Monoclinic InGaBSb3 from first principles

InGaBSb3 was built from InGaAlP3 (Cc; itself made from InP by substitution) by replacing P by As, then replacing As by Sb, then replacing Al by B.

The DFT code relaxed the cell in r2SCAN, with the DFT code's soft PAW datasets, plane waves to 500 eV, Gaussian smearing of 0.02 eV. A copy was also relaxed with the hybrid HSE06 and PBEsol.

Computing times, on virtual CPUs of a shared Intel Xeon server
Method | k-points | One run
r2SCAN | 4×4×4 | 2.8 min on 2 CPUs
PBEsol | 4×4×4 | 3.1 min on 1 CPU
HSE06 | 2×2×2 | 2.8 min on 1 CPU
HISS | 2×2×2 | 3.1 min on 1 CPU
One run is the wall time to compute the 12-atom cell from scratch, at fixed geometry with those k-points, plus any analysis of its bands, orbitals and charges, which differs between methods. Semilocal runs correct the energies, forces and stresses of HSE06 and HISS for a coarse k-mesh, and a single run's time leaves them out.

Spin-orbit coupling is left out of the properties listed below, though the crystal holds Sb. The HSE06 k-mesh is coarse, which can put its gap about 0.1 eV off.

The crystal is monoclinic (Cc). Its primitive cell in POSCAR format:
InGaBSb3
1.0
3.6321 -6.3957 0.0729
3.6321 6.3957 0.0729
-2.2842 0 6.784
B Sb Ga In
2 6 2 2
Direct
0.6726 0.8207 0.4955
0.8207 0.6726 0.9955
0.6539 0.0921 0.3852
0.0921 0.6539 0.8852
0.3257 0.5083 0.4037
0.7732 0.9091 0.8413
0.9091 0.7732 0.3413
0.5083 0.3257 0.9037
0.5087 0.9919 0.0009
0.9919 0.5087 0.5009
0.1571 0.3368 0.9984
0.3368 0.1571 0.4984

Property | r2SCAN | HSE06 | PBEsol
Band gap (eV) | 0.61 | 0.91 | 0.34
Formation energy (eV/atom) | 0.044 | 0.044 | 0.140
Volume per atom (Å³) | 26.44 | 26.26 | 25.96
Bulk modulus (GPa) | n/a | n/a | 60

In r2SCAN the valence edge is mainly Sb p.

At 0 K, r2SCAN finds no imaginary vibration at the zone centre. In r2SCAN it is unstable against its elements.